Relaxed structures: ZrFeRhGa

Films of ZrFeRhGa with (110) faces were cut to different thicknesses. Each has the bulk's composition, and bare surfaces. The in-plane lattice was held at the bulk's, and all atoms relaxed.

The (110) surface of ZrFeRhGa (F-43m), 4.3 Å film, spin-polarized, relaxed in r2SCAN (VASP):
8
Lattice="6.1534 0 0 0 4.3511 0 0 0 15.1615" pbc="T T F"
Zr 3.047 2.176 6.37
Ga 6.141 2.176 6.49
Rh 1.371 0 6.641
Fe 4.824 0 6.571
Rh 4.448 2.176 8.52
Fe 1.747 2.176 8.59
Ga 3.065 0 8.671
Zr 6.124 0 8.792

The (110) surface of ZrFeRhGa (F-43m), 4.3 Å film, spin-polarized, relaxed in PBEsol (VASP):
8
Lattice="6.1136 0 0 0 4.323 0 0 0 15.1615" pbc="T T F"
Zr 3.053 2.161 6.36
Ga 6.074 2.161 6.488
Rh 1.342 0 6.632
Fe 4.814 0 6.733
Fe 1.757 2.161 8.428
Rh 4.399 2.161 8.529
Ga 3.018 0 8.674
Zr 6.11 0 8.801

The (110) surface of ZrFeRhGa (F-43m), 6.5 Å film, spin-polarized, relaxed in r2SCAN (VASP):
12
Lattice="6.1534 0 0 0 4.3511 0 0 0 17.323" pbc="T T F"
Fe 4.761 0 6.433
Zr 3.047 2.176 6.402
Ga 6.149 2.176 6.435
Rh 1.453 0 6.541
Ga 3.043 0 8.661
Zr 6.144 0 8.661
Fe 1.63 2.176 8.661
Rh 4.513 2.176 8.661
Rh 1.453 0 10.782
Fe 4.761 0 10.89
Zr 3.047 2.176 10.921
Ga 6.149 2.176 10.888

The (110) surface of ZrFeRhGa (F-43m), 6.5 Å film, spin-polarized, relaxed in PBEsol (VASP) (doubtful):
12
Lattice="6.1136 0 0 0 4.323 0 0 0 17.323" pbc="T T F"
Zr 3.043 2.161 6.439
Ga 6.095 2.161 6.437
Rh 1.453 0 6.582
Fe 4.69 0 6.584
Zr 0.011 0 8.661
Ga 3.031 0 8.661
Fe 1.623 2.161 8.661
Rh 4.511 2.161 8.661
Rh 1.453 0 10.741
Fe 4.69 0 10.739
Zr 3.043 2.161 10.884
Ga 6.095 2.161 10.886

The (110) surface of ZrFeRhGa (F-43m), 8.6 Å film, spin-polarized, relaxed in r2SCAN (VASP):
16
Lattice="6.1534 0 0 0 4.3511 0 0 0 19.4845" pbc="T T F"
Ga 0 2.176 6.398
Zr 3.034 2.176 6.378
Rh 1.432 0 6.531
Fe 4.765 0 6.459
Ga 3.052 0 8.607
Fe 1.589 2.176 8.565
Rh 4.583 2.176 8.574
Zr 0.004 0 8.693
Zr 3.081 2.176 10.791
Rh 1.507 0 10.911
Fe 4.666 0 10.919
Ga 6.128 2.176 10.877
Fe 1.688 2.176 13.025
Rh 4.509 2.176 12.953
Ga 3.077 0 13.086
Zr 6.111 0 13.106

The (110) surface of ZrFeRhGa (F-43m), 8.6 Å film, spin-polarized, relaxed in PBEsol (VASP):
16
Lattice="6.1136 0 0 0 4.323 0 0 0 19.4845" pbc="T T F"
Zr 3.038 2.161 6.41
Ga 6.088 2.161 6.404
Rh 1.41 0 6.591
Fe 4.713 0 6.624
Ga 3.038 0 8.615
Fe 1.59 2.161 8.561
Rh 4.566 2.161 8.61
Zr 0.011 0 8.725
Zr 3.068 2.161 10.759
Rh 1.509 0 10.874
Fe 4.647 0 10.923
Ga 6.095 2.161 10.869
Fe 1.656 2.161 12.86
Rh 4.467 2.161 12.894
Ga 3.032 0 13.08
Zr 6.095 0 13.075
